Relaxed structures: Cu2CdGeSe4

In Cu2CdGeSe4, one Cd atom in 4 was replaced by Ca or Sr. All runs used one cell of 32 atoms, in which the atoms and the lattice relaxed.

Ca substituting for Cd in Cu2CdGeSe4 (I-42m), 1 in 4, relaxed in HSE06:
{"group": "I-4m2", "cell": {"a": 8.302, "c": 22.01}, "sites": [["Ca", "2a", 0, 0, 0], ["Cd", "2b", 0, 0, 0.5], ["Cd", "2c", 0, 0.5, 0.25], ["Cd", "2d", 0, 0.5, 0.75], ["Cu", "16j", 0.2462, 0.2496, 0.6254], ["Ge", "4e", 0, 0, 0.2492], ["Ge", "4f", 0, 0.5, 0.0024], ["Se", "8i", 0, 0.227, 0.3156], ["Se", "8i", 0, 0.2295, 0.8168], ["Se", "8i", 0, 0.2727, 0.5653], ["Se", "8i", 0, 0.2802, 0.0705]]}

Ca substituting for Cd in Cu2CdGeSe4 (I-42m), 1 in 4, relaxed in PBEsol:
{"group": "I-4m2", "cell": {"a": 8.21, "c": 21.745}, "sites": [["Ca", "2a", 0, 0, 0], ["Cd", "2b", 0, 0, 0.5], ["Cd", "2c", 0, 0.5, 0.25], ["Cd", "2d", 0, 0.5, 0.75], ["Cu", "16j", 0.2462, 0.2497, 0.6255], ["Ge", "4e", 0, 0, 0.2492], ["Ge", "4f", 0, 0.5, 0.0021], ["Se", "8i", 0, 0.2305, 0.3178], ["Se", "8i", 0, 0.2334, 0.819], ["Se", "8i", 0, 0.2685, 0.5677], ["Se", "8i", 0, 0.2774, 0.0728]]}

Ca substituting for Cd in Cu2CdGeSe4 (I-42m), 1 in 4, relaxed in r2SCAN:
{"group": "I-4m2", "cell": {"a": 8.27, "c": 21.877}, "sites": [["Ca", "2a", 0, 0, 0], ["Cd", "2b", 0, 0, 0.5], ["Cd", "2c", 0, 0.5, 0.25], ["Cd", "2d", 0, 0.5, 0.75], ["Cu", "16j", 0.2462, 0.2497, 0.6254], ["Ge", "4e", 0, 0, 0.2492], ["Ge", "4f", 0, 0.5, 0.0023], ["Se", "8i", 0, 0.2284, 0.3169], ["Se", "8i", 0, 0.2311, 0.8181], ["Se", "8i", 0, 0.2709, 0.5668], ["Se", "8i", 0, 0.2788, 0.0717]]}

Sr substituting for Cd in Cu2CdGeSe4 (I-42m), 1 in 4, relaxed in HSE06:
{"group": "I-4m2", "cell": {"a": 8.366, "c": 21.882}, "sites": [["Cd", "2b", 0, 0, 0.5], ["Cd", "2c", 0, 0.5, 0.25], ["Cd", "2d", 0, 0.5, 0.75], ["Cu", "16j", 0.2426, 0.2491, 0.626], ["Ge", "4e", 0, 0, 0.2482], ["Ge", "4f", 0, 0.5, 0.0045], ["Se", "8i", 0, 0.2252, 0.3149], ["Se", "8i", 0, 0.2301, 0.8173], ["Se", "8i", 0, 0.2739, 0.5642], ["Se", "8i", 0, 0.2869, 0.0748], ["Sr", "2a", 0, 0, 0]]}

Sr substituting for Cd in Cu2CdGeSe4 (I-42m), 1 in 4, relaxed in PBEsol:
{"group": "I-4m2", "cell": {"a": 8.269, "c": 21.638}, "sites": [["Cd", "2b", 0, 0, 0.5], ["Cd", "2c", 0, 0.5, 0.25], ["Cd", "2d", 0, 0.5, 0.75], ["Cu", "16j", 0.2427, 0.2491, 0.6261], ["Ge", "4e", 0, 0, 0.2481], ["Ge", "4f", 0, 0.5, 0.0042], ["Se", "8i", 0, 0.2286, 0.3169], ["Se", "8i", 0, 0.2342, 0.8195], ["Se", "8i", 0, 0.2695, 0.5668], ["Se", "8i", 0, 0.2845, 0.0772], ["Sr", "2a", 0, 0, 0]]}

Sr substituting for Cd in Cu2CdGeSe4 (I-42m), 1 in 4, relaxed in r2SCAN:
{"group": "I-4m2", "cell": {"a": 8.337, "c": 21.743}, "sites": [["Cd", "2b", 0, 0, 0.5], ["Cd", "2c", 0, 0.5, 0.25], ["Cd", "2d", 0, 0.5, 0.75], ["Cu", "16j", 0.2426, 0.2491, 0.6261], ["Ge", "4e", 0, 0, 0.2481], ["Ge", "4f", 0, 0.5, 0.0045], ["Se", "8i", 0, 0.2263, 0.316], ["Se", "8i", 0, 0.232, 0.8187], ["Se", "8i", 0, 0.2719, 0.5658], ["Se", "8i", 0, 0.2859, 0.0762], ["Sr", "2a", 0, 0, 0]]}
